Relaxed structures: Zr2Pd9Ga

In Zr2Pd9Ga, one Zr atom in 4 was replaced by Ti, Hf or Ta. All runs used one cell of 24 atoms, in which the atoms and the lattice relaxed.

Zr2Pd9Ga (P4/mmm), relaxed in r2SCAN (our DFT code):
{"group": "P4/mmm", "cell": {"a": 3.975, "c": 11.818}, "sites": [["Ga", "1a", 0, 0, 0], ["Pd", "1c", 0.5, 0.5, 0], ["Pd", "2e", 0, 0.5, 0.5], ["Pd", "2h", 0.5, 0.5, 0.3306], ["Pd", "4i", 0, 0.5, 0.1619], ["Zr", "2g", 0, 0, 0.3268]]}

Zr2Pd9Ga (P4/mmm), relaxed in PBEsol (our DFT code):
{"group": "P4/mmm", "cell": {"a": 3.945, "c": 11.74}, "sites": [["Ga", "1a", 0, 0, 0], ["Pd", "1c", 0.5, 0.5, 0], ["Pd", "2e", 0, 0.5, 0.5], ["Pd", "2h", 0.5, 0.5, 0.3306], ["Pd", "4i", 0, 0.5, 0.162], ["Zr", "2g", 0, 0, 0.3272]]}

Zr2Pd9Ga (P4/mmm), relaxed in vdW-DF2 (VASP):
{"group": "P4/mmm", "cell": {"a": 4.124, "c": 12.316}, "sites": [["Ga", "1a", 0, 0, 0], ["Pd", "1c", 0.5, 0.5, 0], ["Pd", "2e", 0, 0.5, 0.5], ["Pd", "2h", 0.5, 0.5, 0.3322], ["Pd", "4i", 0, 0.5, 0.1656], ["Zr", "2g", 0, 0, 0.3277]]}

Zr2Pd9Ga (P4/mmm), relaxed in HSE06 (our DFT code):
{"group": "P4/mmm", "cell": {"a": 3.97, "c": 11.819}, "sites": [["Ga", "1a", 0, 0, 0], ["Pd", "1c", 0.5, 0.5, 0], ["Pd", "2e", 0, 0.5, 0.5], ["Pd", "2h", 0.5, 0.5, 0.3312], ["Pd", "4i", 0, 0.5, 0.163], ["Zr", "2g", 0, 0, 0.3267]]}

Ti substituting for Zr in Zr2Pd9Ga (P4/mmm), 1 in 4, relaxed in r2SCAN (our DFT code):
{"group": "I4mm", "cell": {"a": 5.595, "c": 23.551}, "sites": [["Ga", "2a", 0, 0, 0.502], ["Ga", "2a", 0, 0, 0.9996], ["Pd", "4b", 0, 0.5, 0.0008], ["Pd", "4b", 0, 0.5, 0.1654], ["Pd", "4b", 0, 0.5, 0.3339], ["Pd", "8c", 0.2468, 0.2468, 0.0826], ["Pd", "8c", 0.2473, 0.2473, 0.2485], ["Pd", "8c", 0.2499, 0.2499, 0.419], ["Ti", "2a", 0, 0, 0.1622], ["Zr", "2a", 0, 0, 0.3362], ["Zr", "2a", 0, 0, 0.6638], ["Zr", "2a", 0, 0, 0.8353]]}

Ti substituting for Zr in Zr2Pd9Ga (P4/mmm), 1 in 4, relaxed in PBEsol (our DFT code):
{"group": "I4mm", "cell": {"a": 5.554, "c": 23.394}, "sites": [["Ga", "2a", 0, 0, 0.5018], ["Ga", "2a", 0, 0, 0.9998], ["Pd", "4b", 0, 0.5, 0.0008], ["Pd", "4b", 0, 0.5, 0.1653], ["Pd", "4b", 0, 0.5, 0.334], ["Pd", "8c", 0.2469, 0.2469, 0.0827], ["Pd", "8c", 0.2474, 0.2474, 0.2485], ["Pd", "8c", 0.2499, 0.2499, 0.419], ["Ti", "2a", 0, 0, 0.1625], ["Zr", "2a", 0, 0, 0.336], ["Zr", "2a", 0, 0, 0.664], ["Zr", "2a", 0, 0, 0.8351]]}

Ti substituting for Zr in Zr2Pd9Ga (P4/mmm), 1 in 4, relaxed in vdW-DF2 (VASP):
{"group": "I4mm", "cell": {"a": 5.806, "c": 24.54}, "sites": [["Ga", "2a", 0, 0, 0.502], ["Ga", "2a", 0, 0, 0.9995], ["Pd", "4b", 0, 0.5, 0.0007], ["Pd", "4b", 0, 0.5, 0.1662], ["Pd", "4b", 0, 0.5, 0.3332], ["Pd", "8c", 0.2469, 0.2469, 0.0844], ["Pd", "8c", 0.2474, 0.2474, 0.2486], ["Pd", "8c", 0.25, 0.25, 0.9172], ["Ti", "2a", 0, 0, 0.1623], ["Zr", "2a", 0, 0, 0.3359], ["Zr", "2a", 0, 0, 0.6643], ["Zr", "2a", 0, 0, 0.8347]]}

Ti substituting for Zr in Zr2Pd9Ga (P4/mmm), 1 in 4, relaxed in HSE06 (our DFT code):
{"group": "I4mm", "cell": {"a": 5.588, "c": 23.55}, "sites": [["Ga", "2a", 0, 0, 0.5017], ["Ga", "2a", 0, 0, 0.9997], ["Pd", "4b", 0, 0.5, 0.0008], ["Pd", "4b", 0, 0.5, 0.1657], ["Pd", "4b", 0, 0.5, 0.3337], ["Pd", "8c", 0.247, 0.247, 0.0832], ["Pd", "8c", 0.2474, 0.2474, 0.2486], ["Pd", "8c", 0.25, 0.25, 0.4185], ["Ti", "2a", 0, 0, 0.1615], ["Zr", "2a", 0, 0, 0.3363], ["Zr", "2a", 0, 0, 0.664], ["Zr", "2a", 0, 0, 0.8352]]}

Hf substituting for Zr in Zr2Pd9Ga (P4/mmm), 1 in 4, relaxed in r2SCAN (our DFT code):
{"group": "I4mm", "cell": {"a": 5.617, "c": 23.627}, "sites": [["Ga", "2a", 0, 0, 0.5008], ["Ga", "2a", 0, 0, 0.9996], ["Hf", "2a", 0, 0, 0.1636], ["Pd", "4b", 0, 0.5, 0.0001], ["Pd", "4b", 0, 0.5, 0.1653], ["Pd", "4b", 0, 0.5, 0.3345], ["Pd", "8c", 0.2492, 0.2492, 0.0813], ["Pd", "8c", 0.2495, 0.2495, 0.2497], ["Pd", "8c", 0.2498, 0.2498, 0.419], ["Zr", "2a", 0, 0, 0.3365], ["Zr", "2a", 0, 0, 0.6632], ["Zr", "2a", 0, 0, 0.8365]]}

Hf substituting for Zr in Zr2Pd9Ga (P4/mmm), 1 in 4, relaxed in PBEsol (our DFT code):
{"group": "I4mm", "cell": {"a": 5.576, "c": 23.471}, "sites": [["Ga", "2a", 0, 0, 0.5006], ["Ga", "2a", 0, 0, 0.9998], ["Hf", "2a", 0, 0, 0.1638], ["Pd", "4b", 0, 0.5, 0.0001], ["Pd", "4b", 0, 0.5, 0.1653], ["Pd", "4b", 0, 0.5, 0.3346], ["Pd", "8c", 0.2495, 0.2495, 0.0812], ["Pd", "8c", 0.2496, 0.2496, 0.2498], ["Pd", "8c", 0.2498, 0.2498, 0.419], ["Zr", "2a", 0, 0, 0.3364], ["Zr", "2a", 0, 0, 0.6634], ["Zr", "2a", 0, 0, 0.8363]]}

Hf substituting for Zr in Zr2Pd9Ga (P4/mmm), 1 in 4, relaxed in vdW-DF2 (VASP):
{"group": "I4mm", "cell": {"a": 5.826, "c": 24.618}, "sites": [["Ga", "2a", 0, 0, 0.5009], ["Ga", "2a", 0, 0, 0.9995], ["Hf", "2a", 0, 0, 0.164], ["Pd", "4b", 0, 0.5, 0.0001], ["Pd", "4b", 0, 0.5, 0.1661], ["Pd", "4b", 0, 0.5, 0.3337], ["Pd", "8c", 0.2491, 0.2491, 0.0832], ["Pd", "8c", 0.2494, 0.2494, 0.2496], ["Pd", "8c", 0.2499, 0.2499, 0.4171], ["Zr", "2a", 0, 0, 0.3361], ["Zr", "2a", 0, 0, 0.6637], ["Zr", "2a", 0, 0, 0.8359]]}

Hf substituting for Zr in Zr2Pd9Ga (P4/mmm), 1 in 4, relaxed in HSE06 (our DFT code):
{"group": "I4mm", "cell": {"a": 5.612, "c": 23.632}, "sites": [["Ga", "2a", 0, 0, 0.5007], ["Ga", "2a", 0, 0, 0.9996], ["Hf", "2a", 0, 0, 0.1636], ["Pd", "4b", 0, 0.5, 0.0001], ["Pd", "4b", 0, 0.5, 0.1656], ["Pd", "4b", 0, 0.5, 0.3343], ["Pd", "8c", 0.2495, 0.2495, 0.0817], ["Pd", "8c", 0.2497, 0.2497, 0.2498], ["Pd", "8c", 0.2498, 0.2498, 0.4184], ["Zr", "2a", 0, 0, 0.3366], ["Zr", "2a", 0, 0, 0.6631], ["Zr", "2a", 0, 0, 0.8366]]}

Ta substituting for Zr in Zr2Pd9Ga (P4/mmm), 1 in 4, relaxed in r2SCAN (our DFT code):
{"group": "I4mm", "cell": {"a": 5.598, "c": 23.607}, "sites": [["Ga", "2a", 0, 0, 0.5003], ["Ga", "2a", 0, 0, 0.9987], ["Pd", "4b", 0, 0.5, 0.0009], ["Pd", "4b", 0, 0.5, 0.1654], ["Pd", "4b", 0, 0.5, 0.3336], ["Pd", "8c", 0.2469, 0.2469, 0.0829], ["Pd", "8c", 0.2475, 0.2475, 0.2483], ["Pd", "8c", 0.2499, 0.2499, 0.4189], ["Ta", "2a", 0, 0, 0.1635], ["Zr", "2a", 0, 0, 0.3367], ["Zr", "2a", 0, 0, 0.6639], ["Zr", "2a", 0, 0, 0.8366]]}

Ta substituting for Zr in Zr2Pd9Ga (P4/mmm), 1 in 4, relaxed in PBEsol (our DFT code):
{"group": "I4mm", "cell": {"a": 5.559, "c": 23.451}, "sites": [["Ga", "2a", 0, 0, 0.5002], ["Ga", "2a", 0, 0, 0.9989], ["Pd", "4b", 0, 0.5, 0.0008], ["Pd", "4b", 0, 0.5, 0.1654], ["Pd", "4b", 0, 0.5, 0.3337], ["Pd", "8c", 0.2471, 0.2471, 0.0828], ["Pd", "8c", 0.2477, 0.2477, 0.2485], ["Pd", "8c", 0.2499, 0.2499, 0.4188], ["Ta", "2a", 0, 0, 0.1636], ["Zr", "2a", 0, 0, 0.3366], ["Zr", "2a", 0, 0, 0.664], ["Zr", "2a", 0, 0, 0.8364]]}

Ta substituting for Zr in Zr2Pd9Ga (P4/mmm), 1 in 4, relaxed in vdW-DF2 (VASP):
{"group": "I4mm", "cell": {"a": 5.81, "c": 24.587}, "sites": [["Ga", "2a", 0, 0, 0.5001], ["Ga", "2a", 0, 0, 0.9983], ["Pd", "4b", 0, 0.5, 0.001], ["Pd", "4b", 0, 0.5, 0.1663], ["Pd", "4b", 0, 0.5, 0.3328], ["Pd", "8c", 0.2469, 0.2469, 0.0847], ["Pd", "8c", 0.2475, 0.2475, 0.2484], ["Pd", "8c", 0.2499, 0.2499, 0.4171], ["Ta", "2a", 0, 0, 0.1639], ["Zr", "2a", 0, 0, 0.3364], ["Zr", "2a", 0, 0, 0.6645], ["Zr", "2a", 0, 0, 0.836]]}

Ta substituting for Zr in Zr2Pd9Ga (P4/mmm), 1 in 4, relaxed in HSE06 (our DFT code):
{"group": "I4mm", "cell": {"a": 5.591, "c": 23.598}, "sites": [["Ga", "2a", 0, 0, 0.5001], ["Ga", "2a", 0, 0, 0.9988], ["Pd", "4b", 0, 0.5, 0.0009], ["Pd", "4b", 0, 0.5, 0.1657], ["Pd", "4b", 0, 0.5, 0.3333], ["Pd", "8c", 0.247, 0.247, 0.0834], ["Pd", "8c", 0.2475, 0.2475, 0.2483], ["Pd", "8c", 0.2499, 0.2499, 0.4184], ["Ta", "2a", 0, 0, 0.1633], ["Zr", "2a", 0, 0, 0.3369], ["Zr", "2a", 0, 0, 0.6641], ["Zr", "2a", 0, 0, 0.8368]]}
